Crystal record: TaMo3CN (Imm2)

The starting structure is that of Mo2N (I4_1/amd), with 1/4 of the Mo replaced by Ta and 1/2 of the N replaced by C in one ordered arrangement.

Method
Our DFT code relaxed the cell in r2SCAN, with our DFT code's soft PAW datasets, plane waves to 500 eV, Gaussian smearing of 0.1 eV. A copy was also relaxed with PBEsol (our DFT code).

Computing times, on virtual CPUs of a shared AMD EPYC server
Method | k-points | One run
r2SCAN (our DFT code) | 12×12×12 | 2.1 min on 1 CPU
PBEsol (our DFT code) | 12×12×12 | 78 s on 1 CPU
OFR2 (VASP) | 12×12×12 | not given
r2SCAN+SOC (our DFT code) | 12×12×12 | 2.7 min on 2 CPUs
HSE06 (our DFT code) | 10×10×10 | 48 s on 8 CPUs
HSEsol+SOC (our DFT code) | 10×10×10 | 4.4 min on 16 CPUs
PBEsol+DMFT (w2dynamics) | 10×10×10 | not given
One run is the wall time to compute the 6-atom cell from scratch, at fixed geometry with those k-points, plus any analysis of its bands, orbitals and charges, which differs between methods. DMFT's k-points and times are for primitive cells, which can have fewer atoms, and one run covers its bands and all the iterations of its loop.

The formation energy's elemental references include diamond-cubic C. The plasma energy is the unscreened one, from the bands' slopes on the Fermi surface, which was sampled on a fine grid of its own, and not on the k-mesh. It is not the plasmon's energy, which is shifted by transitions between bands. Among metals that have been measured, Drude fits to optical data mostly come within 10% of such values for simple and noble metals. They are up to about 40% lower for transition metals and their compounds, and lower still for strongly correlated ones. The mean over directions is a root mean square. Spin-orbit coupling can matter with Ta: in tests on metals with 5d elements, it lowered the plasma energy by 5% typically and 17% at most. The resistivity is only the part that phonons cause in a perfect, ordered crystal, by the Boltzmann equation with harmonic phonons and no thermal expansion. In tests, half of 74 compounds measured 1.1 to 2 times r2SCAN's value, or 1.2 to 2.1 times PBEsol's, in part from their defects. A quarter measured more, carbides often several times as much, and a few about a third less than was computed. Spin-orbit coupling is left out, and can matter with Ta: in tests with Ta, W, Re, Ir and Pt, leaving it out put the resistivity 4 to 36% low. The mean over directions is the inverse of the mean conductivity, and is near a polycrystal's value.

Structure
{"space_group": "Imm2 (No. 44)", "abc_angstrom": [4.305, 4.327, 8.002], "angles": [90, 90, 90], "sites": [["C", "2a", 0, 0, 0.5003], ["N", "2b", 0.5, 0, 0.2511], ["Mo", "2b", 0, 0.5, 0.0115], ["Mo", "2a", 0, 0, 0.7612], ["Mo", "2a", 0, 0, 0.2363], ["Ta", "2b", 0, 0.5, 0.4896]]}

Properties
Method | Formation energy (eV/atom) | Volume per atom (Å³) | Resistivity from phonons at 300 K (mean over directions), in μΩ cm | Drude plasma energy (mean over directions), in eV
r2SCAN | −0.364 | 12.42 | 35.1 | 3.62
PBEsol | −0.405 | 12.23 | 29.6 | 3.91

It has no band gap in r2SCAN, and the states at the Fermi level are mainly Mo d. It has none in HSE06 or HSEsol+SOC either. Dynamical mean-field theory (PBEsol+DMFT in w2dynamics; U = 3.7 eV and J = 0.53 eV on Mo d; a static U of 6 eV on N p) describes the paramagnet at 600 K. Such results depend on U and J, and some true Mott insulators stay metals. The paramagnet is a Fermi liquid. It has a mass enhancement of 1.1 and no large unscreened d moment.

Stability
At 0 K, r2SCAN finds no imaginary vibration in a supercell of 384 atoms.